Orthorhombic Sb2O2S from first principles

This crystal was derived from Bi2O2S (Pnnm) by replacing Bi by Sb.

How was it computed?
Structure relaxed by r2SCAN in our DFT code. Also run on that structure: the hybrid HSE06 (VASP). Relaxed separately: PBEsol (our DFT code).

Computing times, on virtual CPUs of a shared AMD EPYC server
Method | k-points | One run
r2SCAN (our DFT code) | 7×2×7 | 35 s on 1 CPU
PBEsol (our DFT code) | 7×2×7 | 20 s on 1 CPU
r2SCAN+D3(BJ)-ATM (our DFT code) | 7×2×7 | 65 s on 1 CPU
OFR2 (VASP) | 7×2×7 | not given
PBE0 (VASP) | 4×1×4 | not given
HSE06 (VASP) | 4×1×4 | not given
One run is the wall time to compute the 10-atom cell from scratch, at fixed geometry with those k-points, plus any analysis of its bands, orbitals and charges, which differs between methods.

A machine-learned potential finds that this structure, once disturbed, distorts and gains at least 34 meV per atom. Spin-orbit coupling is left out of the properties listed below, though the crystal holds Sb. The formation energy's elemental references include the S8 molecule.

What does the calculation predict?
Property | r2SCAN | HSE06 | PBEsol
Band gap (eV) | 0.87 | 1.23 | 0.21
Formation energy (eV/atom) | −0.934 | n/a | −0.943
Volume per atom (Å³) | 17.40 | n/a | 16.34
Bulk modulus (GPa) | n/a | n/a | 57
Harmonic-mean electron mass (m_e) | 0.244 | n/a | n/a

In r2SCAN the gap is indirect; the valence edge is mainly S p, Sb s and O p. PBE0 typically makes a semiconductor's gap 0.5 eV too wide. The hybrid PBE0 in the program VASP disagrees on the band gap, giving 1.81 eV.

What is known of its stability?
At 0 K, r2SCAN finds it unstable, with imaginary vibration at the zone centre (down to 123i cm⁻¹).

Where are the atoms?
The crystal is orthorhombic (Pnnm). Its primitive cell in fractional coordinates:
a, b, c = 4.192, 11.216, 3.702 Å; α, β, γ = 90°, 90°, 90°
O 0.4216 0.7493 0
O 0.5784 0.2507 0
O 0.9216 0.7507 0.5
O 0.0784 0.2493 0.5
S 0 0 0
S 0.5 0.5 0.5
Sb 0.191 0.3564 0
Sb 0.809 0.6436 0
Sb 0.691 0.1436 0.5
Sb 0.309 0.8564 0.5